Relaxed structures: Ti2PBr

Biaxial strain was applied to Ti2PBr in the (0001) plane. Positive strain is tensile. Indices refer to the conventional cell of the ordered crystal (P-6m2). The atoms and the rest of the lattice relaxed, so that the only stress is the imposed one.

Ti2PBr (P-6m2), -1% biaxial strain in the (0001) plane, relaxed in PBE (VASP):
{"group": "P-6m2", "cell": {"a": 3.315, "c": 7.084}, "sites": [["Br", "1e", "2/3", "1/3", 0], ["P", "1b", 0, 0, 0.5], ["Ti", "2h", "1/3", "2/3", 0.282]]}

Ti2PBr (P-6m2), +1% biaxial strain in the (0001) plane, relaxed in PBE (VASP):
{"group": "P-6m2", "cell": {"a": 3.382, "c": 7.008}, "sites": [["Br", "1e", "2/3", "1/3", 0], ["P", "1b", 0, 0, 0.5], ["Ti", "2h", "1/3", "2/3", 0.2836]]}

Ti2PBr (P-6m2), +2% biaxial strain in the (0001) plane, relaxed in PBE (VASP):
{"group": "P-6m2", "cell": {"a": 3.415, "c": 6.969}, "sites": [["Br", "1e", "2/3", "1/3", 0], ["P", "1b", 0, 0, 0.5], ["Ti", "2h", "1/3", "2/3", 0.2844]]}

Ti2PBr (P-6m2), +2% biaxial strain in the (0001) plane, other dimensions held, relaxed in PBE (VASP):
{"group": "P-6m2", "cell": {"a": 3.415, "c": 7.046}, "sites": [["Br", "1e", "2/3", "1/3", 0], ["P", "1b", 0, 0, 0.5], ["Ti", "2h", "1/3", "2/3", 0.2859]]}
